Relaxed structures: YPtNi

In YPtNi, one Ni atom in 9 (next to 6 Pt and 3 Y) was replaced by Fe, Co or Pd. All runs used one cell of 27 atoms, in which the atoms and the lattice relaxed.

YPtNi (P31m), relaxed in PBEsol:
{"group": "P31m", "cell": {"a": 6.774, "c": 3.857}, "sites": [["Ni", "1a", 0, 0, 0.0001], ["Ni", "2b", "1/3", "2/3", 0.4998], ["Pt", "3c", 0, 0.7552, 0.5002], ["Y", "3c", 0, 0.3982, 0]]}

Fe substituting for Ni (next to 6 Pt and 3 Y) in YPtNi (P31m), 1 in 9, spin-polarized, relaxed in PBEsol:
{"group": "R3m", "cell": {"a": 11.79, "c": 11.496}, "sites": [["Fe", "3a", 0, 0, 0.0014], ["Ni", "3a", 0, 0, 0.3313], ["Ni", "3a", 0, 0, 0.6676], ["Ni", "18c", 0.0002, 0.3333, 0.1666], ["Pt", "9b", 0.0811, 0.1623, 0.4994], ["Pt", "9b", 0.0816, 0.1633, 0.8362], ["Pt", "9b", 0.0823, 0.1647, 0.1643], ["Y", "9b", 0.1961, 0.3921, 0.6667], ["Y", "9b", 0.2002, 0.4003, 0.9997], ["Y", "9b", 0.2004, 0.4009, 0.3337]]}

Co substituting for Ni (next to 6 Pt and 3 Y) in YPtNi (P31m), 1 in 9, spin-polarized, relaxed in PBEsol:
{"group": "R3m", "cell": {"a": 11.715, "c": 11.6}, "sites": [["Co", "3a", 0, 0, 0.0001], ["Ni", "3a", 0, 0, 0.3342], ["Ni", "3a", 0, 0, 0.6658], ["Ni", "18c", 0.0006, 0.3335, 0.8333], ["Pt", "9b", 0.0811, 0.1623, 0.8336], ["Pt", "9b", 0.0811, 0.1623, 0.1666], ["Pt", "9b", 0.0818, 0.1637, 0.4999], ["Y", "9b", 0.2003, 0.4006, 0.0002], ["Y", "9b", 0.2005, 0.401, 0.6666], ["Y", "9b", 0.2006, 0.4012, 0.3332]]}

Pd substituting for Ni (next to 6 Pt and 3 Y) in YPtNi (P31m), 1 in 9, relaxed in PBEsol:
{"group": "R3m", "cell": {"a": 11.762, "c": 11.688}, "sites": [["Ni", "3a", 0, 0, 0.3352], ["Ni", "3a", 0, 0, 0.6649], ["Ni", "18c", 0.0001, 0.334, 0.1666], ["Pd", "3a", 0, 0, 0.0003], ["Pt", "9b", 0.0816, 0.1632, 0.4999], ["Pt", "9b", 0.0837, 0.1674, 0.8255], ["Pt", "9b", 0.0837, 0.1674, 0.1749], ["Y", "9b", 0.1993, 0.3986, 0.666], ["Y", "9b", 0.2003, 0.4005, 0.0012], ["Y", "9b", 0.2005, 0.401, 0.3326]]}
